Computed properties of SrRuSi3 (I4mm)

SrRuSi3 was built from SrRuGe3 (I4mm) by replacing Ge by Si.

Our DFT code relaxed the cell in r2SCAN, with our DFT code's soft PAW datasets, plane waves to 500 eV, Gaussian smearing of 0.1 eV. A copy was also relaxed with PBEsol (our DFT code).

Computing times, on virtual CPUs of a shared AMD EPYC server
Method | k-points | One run
r2SCAN (our DFT code) | 8×8×8 | 51 s on 1 CPU
PBEsol (our DFT code) | 8×8×8 | 23 s on 1 CPU
LAK (VASP) | 8×8×8 | not given
OFR2 (VASP) | 8×8×8 | not given
HSE06 (our DFT code) | 7×7×7 | 92 s on 2 CPUs
PBEsol+DMFT (w2dynamics) | 10×10×10 | not given
One run is the wall time to compute the 5-atom cell from scratch, at fixed geometry with those k-points, plus any analysis of its bands, orbitals and charges, which differs between methods. DMFT's k-points and times are for primitive cells, which can have fewer atoms, and one run covers its bands and all the iterations of its loop.

The plasma energy is the unscreened one, from the bands' slopes on the Fermi surface, which was sampled on a fine grid of its own, and not on the k-mesh. It is not the plasmon's energy, which is shifted by transitions between bands. Among metals that have been measured, Drude fits to optical data mostly come within 10% of such values for simple and noble metals. They are up to about 40% lower for transition metals and their compounds, and lower still for strongly correlated ones. The mean over directions is a root mean square. The resistivity is only the part that phonons cause in a perfect, ordered crystal, by the Boltzmann equation with harmonic phonons and no thermal expansion. In tests, half of 74 compounds measured 1.1 to 2 times r2SCAN's value, or 1.2 to 2.1 times PBEsol's, in part from their defects. A quarter measured more, carbides often several times as much, and a few about a third less than was computed. The mean over directions is the inverse of the mean conductivity, and is near a polycrystal's value.

The crystal is tetragonal, I4mm (No. 107), with a = 4.227 Å, c = 10.156 Å. Its sites are Si 2a (0, 0, 0.4090), 4b (0, 1/2, 0.2576); Sr 2a (0, 0, 0.9984); Ru 2a (0, 0, 0.6492).

Property | r2SCAN | PBEsol
Formation energy (eV/atom) | −0.456 | −0.504
Volume per atom (Å³) | 18.15 | 17.79
Resistivity from phonons at 300 K (mean over directions), in μΩ cm | 31.3 | 28.4
Drude plasma energy (mean over directions), in eV | 4.37 | 4.34

It has no band gap in r2SCAN, and the states at the Fermi level are mainly Si p and Ru d. It has none in HSE06 either. TM in the program VASP has no result, as its relaxation didn't settle in 14 steps. Dynamical mean-field theory (PBEsol+DMFT in w2dynamics; U = 4.7 eV and J = 0.62 eV on Ru d) describes the paramagnet at 600 K. Such results depend on U and J. The paramagnet is a Fermi liquid. It has a mass enhancement of 1.1 and no large unscreened d moment.

At 0 K, r2SCAN finds no imaginary vibration in a supercell of 135 atoms.